Crystal record: VIrGe (P-42m)

This crystal was built from TaIrGe (F-43m) by rearranging the Ge and Ta atoms into a pattern of space group P-42m, then replacing Ta by V.

How was it computed?
Structure relaxed by r2SCAN in our DFT code. Relaxed separately: PBEsol (our DFT code), the machine-learned potential PET-OMat-S and the hybrid HSE06 (our DFT code).

Computing times, on virtual CPUs of a shared AMD EPYC server
Method | k-points | One run
r2SCAN (our DFT code) | 6×6×6 | 2.4 min on 1 CPU
PBEsol (our DFT code) | 6×6×6 | 87 s on 1 CPU
r2SCAN+D3(BJ) (our DFT code) | 6×6×6 | 75 s on 1 CPU
HSE06 (our DFT code) | 6×6×6 | 79 s on 8 CPUs
PET-OMat-S | n/a | under 1 s on 1 CPU
One run is the wall time to compute the 12-atom cell from scratch, at fixed geometry with those k-points, plus any analysis of its bands, orbitals and charges, which differs between methods.

The density of states is a broadened average over interpolated bands, and can be 20% or more from the value at the Fermi level itself.

Where are the atoms?
Tetragonal, P-42m (No. 111), with a = 5.898 Å, c = 5.692 Å
Ge 1b (1/2, 1/2, 1/2), 2e (0, 1/2, 0), 1a (0, 0, 0)
V 1c (0, 0, 1/2), 2f (0, 1/2, 1/2), 1d (1/2, 1/2, 0)
Ir 4n (0.246, 0.246, 0.265)

What is known of its stability?
At 0 K, PBEsol finds no imaginary vibration at the zone centre.

What does the calculation predict?
Property | Method and value
Formation energy (eV/atom) | r2SCAN gives −0.393, PBEsol gives −0.295, PET-OMat-S gives −0.297, HSE06 gives −0.474
Volume per atom (Å³) | r2SCAN gives 16.50, PBEsol gives 16.29, PET-OMat-S gives 16.84, HSE06 gives 16.31
Bulk modulus (GPa) | r2SCAN gives 195, PBEsol gives 195, PET-OMat-S gives 180
Density of states within 0.4 eV of E_F (states/eV per atom) | r2SCAN gives 0.29, PBEsol gives 0.46
Shear modulus (GPa) | r2SCAN gives 71, PBEsol gives 65, PET-OMat-S gives 59
Debye temperature from elasticity (K) | r2SCAN gives 340, PBEsol gives 326, PET-OMat-S gives 311
Highest phonon at Γ (cm⁻¹) | PBEsol gives 342, PET-OMat-S gives 334

It has no band gap in r2SCAN, and the states at the Fermi level are mainly V d. GAM in the program VASP disagrees on the formation energy, giving 0.076 eV/atom.